Relaxed structures: ZnGaPS

Biaxial strain was applied to ZnGaPS in the (0001) plane. Positive strain is tensile. Indices refer to the conventional cell of the ordered crystal (R3m). The atoms and the rest of the lattice relaxed, so that the only stress is the imposed one.

ZnGaPS (R3m), relaxed in PBEsol (VASP):
{"group": "R3m", "cell": {"a": 3.818, "c": 18.743}, "sites": [["Ga", "3a", 0, 0, 0.501], ["P", "3a", 0, 0, 0.8743], ["S", "3a", 0, 0, 0.3761], ["Zn", "3a", 0, 0, 0.9986]]}

ZnGaPS (R3m), relaxed in r2SCAN (GPAW):
{"group": "R3m", "cell": {"a": 3.841, "c": 18.848}, "sites": [["Ga", "3a", 0, 0, 0.499], ["P", "3a", 0, 0, 0.1254], ["S", "3a", 0, 0, 0.6241], ["Zn", "3a", 0, 0, 0.0015]]}

ZnGaPS (R3m), relaxed in WC (SIESTA):
{"group": "R3m", "cell": {"a": 3.832, "c": 18.795}, "sites": [["Ga", "3a", 0, 0, 0.501], ["P", "3a", 0, 0, 0.8746], ["S", "3a", 0, 0, 0.3755], ["Zn", "3a", 0, 0, 0.9989]]}

ZnGaPS (R3m), -0.5% biaxial strain in the (0001) plane, relaxed in PBEsol (VASP):
{"group": "R3m", "cell": {"a": 3.799, "c": 18.793}, "sites": [["Ga", "3a", 0, 0, 0.5008], ["P", "3a", 0, 0, 0.8745], ["S", "3a", 0, 0, 0.3763], ["Zn", "3a", 0, 0, 0.9983]]}

ZnGaPS (R3m), -0.5% biaxial strain in the (0001) plane, relaxed in LDA (GPAW):
{"group": "R3m", "cell": {"a": 3.778, "c": 18.658}, "sites": [["Ga", "3a", 0, 0, 0.5005], ["P", "3a", 0, 0, 0.8755], ["S", "3a", 0, 0, 0.3753], ["Zn", "3a", 0, 0, 0.9988]]}

ZnGaPS (R3m), -0.5% biaxial strain in the (0001) plane, relaxed in r2SCAN (GPAW):
{"group": "R3m", "cell": {"a": 3.822, "c": 18.896}, "sites": [["Ga", "3a", 0, 0, 0.5008], ["P", "3a", 0, 0, 0.8748], ["S", "3a", 0, 0, 0.3761], ["Zn", "3a", 0, 0, 0.9983]]}

ZnGaPS (R3m), -0.5% biaxial strain in the (0001) plane, relaxed in WC (SIESTA):
{"group": "R3m", "cell": {"a": 3.813, "c": 18.847}, "sites": [["Ga", "3a", 0, 0, 0.5009], ["P", "3a", 0, 0, 0.8748], ["S", "3a", 0, 0, 0.3757], ["Zn", "3a", 0, 0, 0.9987]]}

ZnGaPS (R3m), -1% biaxial strain in the (0001) plane, relaxed in PBEsol (VASP):
{"group": "R3m", "cell": {"a": 3.78, "c": 18.844}, "sites": [["Ga", "3a", 0, 0, 0.4994], ["P", "3a", 0, 0, 0.1253], ["S", "3a", 0, 0, 0.6235], ["Zn", "3a", 0, 0, 0.0019]]}

ZnGaPS (R3m), -1% biaxial strain in the (0001) plane, relaxed in LDA (GPAW):
{"group": "R3m", "cell": {"a": 3.759, "c": 18.712}, "sites": [["Ga", "3a", 0, 0, 0.5003], ["P", "3a", 0, 0, 0.8757], ["S", "3a", 0, 0, 0.3755], ["Zn", "3a", 0, 0, 0.9986]]}

ZnGaPS (R3m), -1% biaxial strain in the (0001) plane, relaxed in r2SCAN (GPAW):
{"group": "R3m", "cell": {"a": 3.802, "c": 18.947}, "sites": [["Ga", "3a", 0, 0, 0.5006], ["P", "3a", 0, 0, 0.875], ["S", "3a", 0, 0, 0.3763], ["Zn", "3a", 0, 0, 0.9981]]}

ZnGaPS (R3m), -1% biaxial strain in the (0001) plane, relaxed in WC (SIESTA):
{"group": "R3m", "cell": {"a": 3.794, "c": 18.901}, "sites": [["Ga", "3a", 0, 0, 0.5006], ["P", "3a", 0, 0, 0.875], ["S", "3a", 0, 0, 0.3759], ["Zn", "3a", 0, 0, 0.9984]]}

ZnGaPS (R3m), -1.5% biaxial strain in the (0001) plane, relaxed in PBEsol (VASP):
{"group": "R3m", "cell": {"a": 3.761, "c": 18.896}, "sites": [["Ga", "3a", 0, 0, 0.5004], ["P", "3a", 0, 0, 0.8749], ["S", "3a", 0, 0, 0.3768], ["Zn", "3a", 0, 0, 0.9979]]}

ZnGaPS (R3m), -1.5% biaxial strain in the (0001) plane, relaxed in LDA (GPAW):
{"group": "R3m", "cell": {"a": 3.74, "c": 18.767}, "sites": [["Ga", "3a", 0, 0, 0.5001], ["P", "3a", 0, 0, 0.8759], ["S", "3a", 0, 0, 0.3757], ["Zn", "3a", 0, 0, 0.9983]]}

ZnGaPS (R3m), -1.5% biaxial strain in the (0001) plane, relaxed in r2SCAN (GPAW):
{"group": "R3m", "cell": {"a": 3.783, "c": 18.998}, "sites": [["Ga", "3a", 0, 0, 0.5004], ["P", "3a", 0, 0, 0.8752], ["S", "3a", 0, 0, 0.3765], ["Zn", "3a", 0, 0, 0.9979]]}

ZnGaPS (R3m), -1.5% biaxial strain in the (0001) plane, relaxed in WC (SIESTA):
{"group": "R3m", "cell": {"a": 3.775, "c": 18.955}, "sites": [["Ga", "3a", 0, 0, 0.5004], ["P", "3a", 0, 0, 0.8752], ["S", "3a", 0, 0, 0.3761], ["Zn", "3a", 0, 0, 0.9982]]}

ZnGaPS (R3m), -1.5% biaxial strain in the (0001) plane, other dimensions held, relaxed in PBEsol (VASP):
{"group": "R3m", "cell": {"a": 3.761, "c": 18.743}, "sites": [["Ga", "3a", 0, 0, 0.5006], ["P", "3a", 0, 0, 0.8748], ["S", "3a", 0, 0, 0.3765], ["Zn", "3a", 0, 0, 0.9982]]}

ZnGaPS (R3m), -1.5% biaxial strain in the (0001) plane, other dimensions held, relaxed in LDA (GPAW):
{"group": "R3m", "cell": {"a": 3.74, "c": 18.605}, "sites": [["Ga", "3a", 0, 0, 0.5002], ["P", "3a", 0, 0, 0.8758], ["S", "3a", 0, 0, 0.3754], ["Zn", "3a", 0, 0, 0.9986]]}

ZnGaPS (R3m), -1.5% biaxial strain in the (0001) plane, other dimensions held, relaxed in r2SCAN (GPAW):
{"group": "R3m", "cell": {"a": 3.783, "c": 18.848}, "sites": [["Ga", "3a", 0, 0, 0.5005], ["P", "3a", 0, 0, 0.8751], ["S", "3a", 0, 0, 0.3762], ["Zn", "3a", 0, 0, 0.9982]]}

ZnGaPS (R3m), -1.5% biaxial strain in the (0001) plane, other dimensions held, relaxed in WC (SIESTA):
{"group": "R3m", "cell": {"a": 3.775, "c": 18.796}, "sites": [["Ga", "3a", 0, 0, 0.5006], ["P", "3a", 0, 0, 0.875], ["S", "3a", 0, 0, 0.3759], ["Zn", "3a", 0, 0, 0.9985]]}
